Ta2W2S5Se3 (Pm)

Ta2W2S5Se3 was modelled from Ta2Mo2S5Se3 (Pm; itself made from MoS2 by substitution) by replacing Mo by W.

How was it computed?
Structure relaxed by PBE+D3(BJ) in the program VASP.

Computing times, on virtual CPUs of a shared server
Method | k-points | One run
PBE+D3(BJ) (VASP) | 6×10×3 | 1.8 min on 8 CPUs
One run is the wall time to compute the 12-atom cell from scratch, at fixed geometry with those k-points, plus any analysis of its bands, orbitals and charges, which differs between methods.

The density of states is a broadened average over interpolated bands, and can be 20% or more from the value at the Fermi level itself. The orbitals' densities at the program's own Fermi level add up to more than the PBE+D3(BJ) density of states. Two such values in three are over 10% too low, and some by half. The formation energy's elemental references include the S8 molecule.

Where are the atoms?
The crystal is monoclinic (Pm). Its primitive cell in extended XYZ format, in Å:
12
Lattice="5.6877 0 0.0057 0 3.2784 0 -0.049 0 12.2581" pbc="T T T"
S 0.95 1.639 4.513
S 4.731 1.639 10.862
S 0.969 1.639 1.431
S 1.832 0 10.831
S 3.746 0 1.451
Se 4.728 1.639 7.587
Se 1.847 0 7.611
Se 3.751 0 4.702
W 0.902 1.639 9.314
W 1.869 0 2.979
Ta 4.727 1.639 2.97
Ta 3.781 0 9.333

What does the calculation predict?
Property | PBE+D3(BJ)
Formation energy (eV/atom) | −0.898
Volume per atom (Å³) | 19.05
Density of states within 0.4 eV of E_F (states/eV per atom) | 0.44

It has no band gap in PBE+D3(BJ), and the states at the Fermi level are mainly W d and Ta d.